Computed properties of Ba4Ag8SnBiAs6 (I-42m)

This crystal was modelled from Ba2Ag4BiAs3 (P-4m2) by replacing 50% of the Bi by Sn in an ordered pattern.

Method
We optimised the atoms and lattice with plane-wave r2SCAN in VASP, keeping the symmetry. For comparison we relaxed it with PBEsol (VASP) and the machine-learned potential PET-MAD-S 1.6.

Computing times, on virtual CPUs of a shared Intel Xeon server
Method | k-points | One run
r2SCAN (VASP) | 5×5×5 | not given
r2SCAN (GPAW) | 5×5×5 | 79 min on 8 CPUs
PBEsol (VASP) | 5×5×5 | not given
PET-MAD-S 1.6 | n/a | under 1 s on 1 CPU
One run is the wall time to compute the 20-atom cell from scratch, at fixed geometry with those k-points, plus any analysis of its bands, orbitals and charges, which differs between methods.

The density of states is a broadened average over interpolated bands, and can be 20% or more from the value at the Fermi level itself.

Structure
The crystal is tetragonal (I-42m). Its primitive cell in extended XYZ format, in Å:
20
Lattice="-4.6232 4.6232 0 -4.6232 -4.6232 0 4.6232 0 11.4681" pbc="T T T"
As 0 0 5.734
As -4.623 0 5.734
As 0.001 2.312 9.971
As -0.001 -2.312 9.971
As -6.935 0.001 1.497
As -2.312 -0.001 1.497
Ag 0 0 0
Ag -4.623 0 0
Ag -2.312 -2.312 0.009
Ag -2.312 -2.312 11.46
Ag 0.068 2.312 7.373
Ag -0.068 -2.312 7.373
Ag -6.935 0.068 4.095
Ag -2.312 -0.068 4.095
Ba -4.634 -2.312 2.679
Ba -4.613 2.312 2.679
Ba 2.312 -0.011 8.789
Ba -2.312 0.011 8.789
Sn -2.312 -2.312 5.734
Bi -2.312 2.312 5.734

Properties
Formation energy (eV/atom): r2SCAN gives −0.545, PBEsol gives −0.498, PET-MAD-S 1.6 gives −0.539
Volume per atom (Å³): r2SCAN gives 24.51, PBEsol gives 23.54, PET-MAD-S 1.6 gives 24.59
Density of states within 0.4 eV of E_F (states/eV per atom): r2SCAN gives 0.31, PBEsol gives 0.31

It has no band gap in r2SCAN, and the states at the Fermi level are mainly As p and Ag d.

Stability
At 0 K, PET-MAD-S 1.6 finds it unstable, with imaginary vibration at the zone centre (down to 30i cm⁻¹).